Relaxed structures: GeZrO4

A uniaxial stress strained GeZrO4 along [010]. Positive strain is tensile. Indices refer to the conventional cell of the ordered crystal (P21/m). The atoms and the rest of the lattice relaxed, so that the only stress is the imposed one.

GeZrO4 (P21/m), -2% uniaxial strain along [010], relaxed in PBE (GPAW):
{"group": "P2_1/m", "cell": {"a": 5.624, "b": 3.641, "c": 7.035, "beta": 101.04}, "sites": [["Ge", "2e", 0.2192, 0.25, 0.304], ["O", "2e", 0.1018, 0.75, 0.8508], ["O", "2e", 0.1258, 0.75, 0.2961], ["O", "2e", 0.3296, 0.25, 0.5605], ["O", "2e", 0.4305, 0.25, 0.1354], ["Zr", "2e", 0.2627, 0.25, 0.8195]]}

GeZrO4 (P21/m), -1% uniaxial strain along [010], relaxed in PBE (GPAW):
{"group": "P2_1/m", "cell": {"a": 5.624, "b": 3.678, "c": 7.039, "beta": 101.67}, "sites": [["Ge", "2e", 0.2179, 0.25, 0.3014], ["O", "2e", 0.1054, 0.75, 0.8465], ["O", "2e", 0.1277, 0.75, 0.2905], ["O", "2e", 0.3266, 0.25, 0.5586], ["O", "2e", 0.429, 0.25, 0.1344], ["Zr", "2e", 0.2626, 0.25, 0.818]]}

GeZrO4 (P21/m), +1% uniaxial strain along [010], relaxed in PBE (GPAW):
{"group": "P2_1/m", "cell": {"a": 5.633, "b": 3.752, "c": 7.044, "beta": 102.9}, "sites": [["Ge", "2e", 0.2148, 0.25, 0.2965], ["O", "2e", 0.1134, 0.75, 0.8357], ["O", "2e", 0.1289, 0.75, 0.2795], ["O", "2e", 0.3226, 0.25, 0.5546], ["O", "2e", 0.4242, 0.25, 0.1319], ["Zr", "2e", 0.2627, 0.25, 0.8145]]}

GeZrO4 (P21/m), +2% uniaxial strain along [010], relaxed in PBE (GPAW):
{"group": "P2_1/m", "cell": {"a": 5.638, "b": 3.789, "c": 7.041, "beta": 103.38}, "sites": [["Ge", "2e", 0.2134, 0.25, 0.2946], ["O", "2e", 0.1166, 0.75, 0.8301], ["O", "2e", 0.1287, 0.75, 0.2751], ["O", "2e", 0.3219, 0.25, 0.5531], ["O", "2e", 0.4215, 0.25, 0.1305], ["Zr", "2e", 0.2623, 0.25, 0.813]]}

GeZrO4 (P21/m), +2% uniaxial strain along [010], other dimensions held, relaxed in PBE (GPAW):
{"group": "P2_1/m", "cell": {"a": 5.628, "b": 3.789, "c": 7.042, "beta": 102.31}, "sites": [["Ge", "2e", 0.2121, 0.25, 0.2961], ["O", "2e", 0.1149, 0.75, 0.8318], ["O", "2e", 0.1275, 0.75, 0.2777], ["O", "2e", 0.3216, 0.25, 0.5531], ["O", "2e", 0.422, 0.25, 0.1307], ["Zr", "2e", 0.2623, 0.25, 0.8138]]}
